Crystal record: Ge2SbTe4 (C2/m)

The starting structure is a calculated one from the Alexandria database (agm005882362).

Method
r2SCAN: meta-GGA DFT (our DFT code), gave the structure
PBEsol: plane-wave DFT (our DFT code), relaxed for itself
PET-OMat-S: machine-learned potential, relaxed for itself

Computing times, on virtual CPUs of a shared AMD EPYC server
Method | k-points | One run
r2SCAN (our DFT code) | 9×6×9 | 86 s on 2 CPUs
r2SCAN (VASP) | 9×6×9 | not given
PBEsol (our DFT code) | 9×6×9 | 94 s on 1 CPU
r2SCAN+SOC (our DFT code) | 9×6×9 | 1.7 min on 6 CPUs
OFR2 (VASP) | 9×6×9 | not given
HSE06 (our DFT code) | 9×6×9 | 71 s on 16 CPUs
HSEsol (our DFT code) | 9×6×9 | 92 s on 16 CPUs
PET-OMat-S | n/a | under 1 s on 1 CPU
One run is the wall time to compute the 7-atom cell from scratch, at fixed geometry with those k-points, plus any analysis of its bands, orbitals and charges, which differs between methods.

The density of states is a broadened average over interpolated bands, and can be 20% or more from the value at the Fermi level itself.

Structure
Monoclinic, C2/m (No. 12), with a = 16.194 Å, b = 4.099 Å, c = 7.254 Å, β = 116.1°
Ge 4i (0.2549, 0, 0.284)
Sb 2a (0, 0, 0)
Te 4i (0.1303, 0, 0.463), 4i (0.3697, 0, 0.038)

Properties
Property | r2SCAN | PBEsol | PET-OMat-S
Formation energy (eV/atom) | −0.002 | −0.039 | −0.050
Volume per atom (Å³) | 30.87 | 29.46 | 31.57
Bulk modulus (GPa) | n/a | 38 | 28
Density of states at E_F (states/eV per atom) | 0.40 | 0.39 | n/a
Shear modulus (GPa) | n/a | 15 | 11
Debye temperature from elasticity (K) | n/a | 169 | 147
Highest phonon at Γ (cm⁻¹) | n/a | 187 | 181

It has no band gap in r2SCAN, and the states at the Fermi level are mainly Te p. It has none in HSE06 or HSEsol either.

Stability
At 0 K, PBEsol finds no imaginary vibration at the zone centre.